Relaxed structures: V4Pd5

Films of V4Pd5 with (001) faces were cut to different thicknesses. Each has the bulk's composition, and bare surfaces. The in-plane lattice was held at the bulk's, and all atoms relaxed.

V4Pd5 (I4/mmm), relaxed in PBEsol:
{"group": "I4/mmm", "cell": {"a": 8.197, "c": 3.699}, "sites": [["Pd", "2a", 0, 0, 0], ["Pd", "8h", 0.1685, 0.1685, 0.5], ["V", "8i", 0, 0.34, 0]]}

The (001) surface of V4Pd5 (I4/mmm), 3.7 Å film, relaxed in r2SCAN:
18
Lattice="8.3117 0 0 0 8.3117 0 0 0 14.8495" pbc="T T F"
Pd 1.412 1.412 6.474
Pd 6.9 1.412 6.474
Pd 4.156 4.156 6.484
Pd 1.412 6.9 6.474
Pd 6.9 6.9 6.474
V 4.156 1.35 6.805
V 1.35 4.156 6.805
V 6.962 4.156 6.805
V 4.156 6.962 6.805
V 2.806 0 8.044
V 5.506 0 8.044
V 0 2.806 8.044
V 0 5.506 8.044
Pd 0 0 8.366
Pd 2.744 2.744 8.376
Pd 5.567 2.744 8.376
Pd 2.744 5.567 8.376
Pd 5.567 5.567 8.376

The (001) surface of V4Pd5 (I4/mmm), 3.7 Å film, relaxed in PBEsol:
18
Lattice="8.1971 0 0 0 8.1971 0 0 0 14.8495" pbc="T T F"
Pd 1.39 1.39 6.481
Pd 6.807 1.39 6.481
Pd 4.099 4.099 6.47
Pd 1.39 6.807 6.481
Pd 6.807 6.807 6.481
V 4.099 1.342 6.789
V 1.342 4.099 6.789
V 6.855 4.099 6.789
V 4.099 6.855 6.789
V 2.756 0 8.06
V 5.441 0 8.06
V 0 2.756 8.06
V 0 5.441 8.06
Pd 0 0 8.38
Pd 2.708 2.708 8.369
Pd 5.489 2.708 8.369
Pd 2.708 5.489 8.369
Pd 5.489 5.489 8.369

The (001) surface of V4Pd5 (I4/mmm), 5.5 Å film, relaxed in r2SCAN:
27
Lattice="8.3117 0 0 0 8.3117 0 0 0 16.699" pbc="T T F"
Pd 4.156 4.156 6.395
Pd 1.455 1.455 6.479
Pd 6.857 1.455 6.479
Pd 1.455 6.857 6.479
Pd 6.857 6.857 6.479
V 4.156 1.214 6.818
V 1.214 4.156 6.818
V 7.098 4.156 6.818
V 4.156 7.098 6.818
Pd 0 0 8.35
V 2.689 0 8.35
V 5.622 0 8.35
V 0 2.689 8.35
Pd 2.812 2.812 8.35
Pd 5.5 2.812 8.35
Pd 2.812 5.5 8.35
Pd 5.5 5.5 8.35
V 0 5.622 8.35
V 4.156 1.214 9.881
V 1.214 4.156 9.881
V 7.098 4.156 9.881
V 4.156 7.098 9.881
Pd 1.455 1.455 10.22
Pd 6.857 1.455 10.22
Pd 1.455 6.857 10.22
Pd 6.857 6.857 10.22
Pd 4.156 4.156 10.304

The (001) surface of V4Pd5 (I4/mmm), 5.5 Å film, relaxed in PBEsol:
27
Lattice="8.1971 0 0 0 8.1971 0 0 0 16.699" pbc="T T F"
Pd 4.099 4.099 6.416
Pd 1.429 1.429 6.474
Pd 6.768 1.429 6.474
Pd 1.429 6.768 6.474
Pd 6.768 6.768 6.474
V 4.099 1.196 6.788
V 1.196 4.099 6.788
V 7.001 4.099 6.788
V 4.099 7.001 6.788
Pd 0 0 8.35
V 2.642 0 8.35
V 5.555 0 8.35
V 0 2.642 8.35
Pd 2.762 2.762 8.35
Pd 5.435 2.762 8.35
Pd 2.762 5.435 8.35
Pd 5.435 5.435 8.35
V 0 5.555 8.35
V 4.099 1.196 9.911
V 1.196 4.099 9.911
V 7.001 4.099 9.911
V 4.099 7.001 9.911
Pd 1.429 1.429 10.225
Pd 6.768 1.429 10.225
Pd 1.429 6.768 10.225
Pd 6.768 6.768 10.225
Pd 4.099 4.099 10.283

The (001) surface of V4Pd5 (I4/mmm), 7.4 Å film, relaxed in r2SCAN:
36
Lattice="8.3117 0 0 0 8.3117 0 0 0 18.5485" pbc="T T F"
Pd 4.156 4.156 6.442
Pd 1.447 1.447 6.482
Pd 6.864 1.447 6.482
Pd 1.447 6.864 6.482
Pd 6.864 6.864 6.482
V 4.156 1.259 6.832
V 1.259 4.156 6.832
V 7.052 4.156 6.832
V 4.156 7.052 6.832
Pd 0 0 8.269
V 2.779 0 8.258
V 5.532 0 8.258
V 0 2.779 8.258
V 0 5.532 8.258
Pd 2.785 2.785 8.358
Pd 5.527 2.785 8.358
Pd 2.785 5.527 8.358
Pd 5.527 5.527 8.358
Pd 1.371 1.371 10.191
Pd 6.94 1.371 10.191
Pd 1.371 6.94 10.191
Pd 6.94 6.94 10.191
V 4.156 1.376 10.29
V 1.376 4.156 10.29
Pd 4.156 4.156 10.28
V 6.935 4.156 10.29
V 4.156 6.935 10.29
V 2.897 0 11.716
V 5.415 0 11.716
V 0 2.897 11.716
V 0 5.415 11.716
Pd 0 0 12.107
Pd 2.708 2.708 12.067
Pd 5.603 2.708 12.067
Pd 2.708 5.603 12.067
Pd 5.603 5.603 12.067

The (001) surface of V4Pd5 (I4/mmm), 7.4 Å film, relaxed in PBEsol:
36
Lattice="8.1971 0 0 0 8.1971 0 0 0 18.5485" pbc="T T F"
Pd 4.099 4.099 6.445
Pd 1.425 1.425 6.48
Pd 6.772 1.425 6.48
Pd 1.425 6.772 6.48
Pd 6.772 6.772 6.48
V 4.099 1.234 6.788
V 1.234 4.099 6.788
V 6.963 4.099 6.788
V 4.099 6.963 6.788
Pd 0 0 8.276
V 2.738 0 8.285
V 5.459 0 8.285
V 0 2.738 8.285
V 0 5.459 8.285
Pd 2.741 2.741 8.35
Pd 5.456 2.741 8.35
Pd 2.741 5.456 8.35
Pd 5.456 5.456 8.35
Pd 1.357 1.357 10.198
Pd 6.84 1.357 10.198
Pd 1.357 6.84 10.198
Pd 6.84 6.84 10.198
V 4.099 1.361 10.263
V 1.361 4.099 10.263
Pd 4.099 4.099 10.273
V 6.836 4.099 10.263
V 4.099 6.836 10.263
V 2.865 0 11.761
V 5.333 0 11.761
V 0 2.865 11.761
V 0 5.333 11.761
Pd 0 0 12.103
Pd 2.673 2.673 12.068
Pd 5.524 2.673 12.068
Pd 2.673 5.524 12.068
Pd 5.524 5.524 12.068
